Relaxed structures: Ge2Ga2Te5

In Ge2Ga2Te5, every Te atom was replaced by S or Se. Each began in the structure of Ge2Ga2Te5, and the atoms and the lattice relaxed within its symmetry.

Ge2Ga2Te5 (P-3m1), unstable to distortion according to a learned potential, relaxed in LDA (GPAW):
{"group": "P-3m1", "cell": {"a": 4.029, "c": 16.085}, "sites": [["Ga", "2c", 0, 0, 0.3276], ["Ge", "2d", "1/3", "2/3", 0.8917], ["Te", "1a", 0, 0, 0], ["Te", "2d", "1/3", "2/3", 0.2094], ["Te", "2d", "1/3", "2/3", 0.5877]]}

Ge2Ga2S5 (P-3m1), unstable to distortion according to a learned potential, relaxed in LDA (GPAW):
{"group": "P-3m1", "cell": {"a": 3.593, "c": 14.649}, "sites": [["Ga", "2c", 0, 0, 0.3263], ["Ge", "2d", "1/3", "2/3", 0.8917], ["S", "1a", 0, 0, 0], ["S", "2d", "1/3", "2/3", 0.2122], ["S", "2d", "1/3", "2/3", 0.598]]}

Ge2Ga2Se5 (P-3m1), unstable to distortion according to a learned potential, relaxed in rev-vdW-DF2 (VASP):
{"group": "P-3m1", "cell": {"a": 3.835, "c": 15.702}, "sites": [["Ga", "2c", 0, 0, 0.3263], ["Ge", "2d", "1/3", "2/3", 0.8921], ["Se", "1a", 0, 0, 0], ["Se", "2d", "1/3", "2/3", 0.2116], ["Se", "2d", "1/3", "2/3", 0.5961]]}

Ge2Ga2Se5 (P-3m1), unstable to distortion according to a learned potential, relaxed in LDA (GPAW):
{"group": "P-3m1", "cell": {"a": 3.756, "c": 15.278}, "sites": [["Ga", "2c", 0, 0, 0.327], ["Ge", "2d", "1/3", "2/3", 0.8917], ["Se", "1a", 0, 0, 0], ["Se", "2d", "1/3", "2/3", 0.2121], ["Se", "2d", "1/3", "2/3", 0.5938]]}
